Relaxed structures: La2Zr2O7

A uniaxial stress strained La2Zr2O7 along [001]. Positive strain is tensile. Indices refer to the conventional cell of the ordered crystal (Fd-3m). The atoms and the rest of the lattice relaxed, so that the only stress is the imposed one.

La2Zr2O7 (Fd-3m), -0.8% uniaxial strain along [001], relaxed in PBEsol (VASP):
{"group": "I4_1/amd", "origin": 2, "cell": {"a": 7.611, "c": 10.653}, "sites": [["La", "8d", 0, 0, 0.5], ["O", "4b", 0, 0.25, 0.375], ["O", "8e", 0, 0.25, 0.083], ["O", "16g", 0.2082, 0.0418, 0.875], ["Zr", "8c", 0, 0, 0]]}

La2Zr2O7 (Fd-3m), -1.6% uniaxial strain along [001], relaxed in PBEsol (VASP):
{"group": "I4_1/amd", "origin": 2, "cell": {"a": 7.629, "c": 10.567}, "sites": [["La", "8d", 0, 0, 0.5], ["O", "4b", 0, 0.25, 0.375], ["O", "8e", 0, 0.25, 0.0829], ["O", "16g", 0.2084, 0.0416, 0.875], ["Zr", "8c", 0, 0, 0]]}

La2Zr2O7 (Fd-3m), -2.4% uniaxial strain along [001], relaxed in PBEsol (VASP):
{"group": "I4_1/amd", "origin": 2, "cell": {"a": 7.648, "c": 10.481}, "sites": [["La", "8d", 0, 0, 0.5], ["O", "4b", 0, 0.25, 0.375], ["O", "8e", 0, 0.25, 0.0828], ["O", "16g", 0.2086, 0.0414, 0.875], ["Zr", "8c", 0, 0, 0]]}

La2Zr2O7 (Fd-3m), -2.4% uniaxial strain along [001], other dimensions held, relaxed in PBEsol (VASP):
{"group": "I4_1/amd", "origin": 2, "cell": {"a": 7.593, "c": 10.481}, "sites": [["La", "8d", 0, 0, 0.5], ["O", "4b", 0, 0.25, 0.375], ["O", "8e", 0, 0.25, 0.0833], ["O", "16g", 0.2091, 0.0409, 0.875], ["Zr", "8c", 0, 0, 0]]}
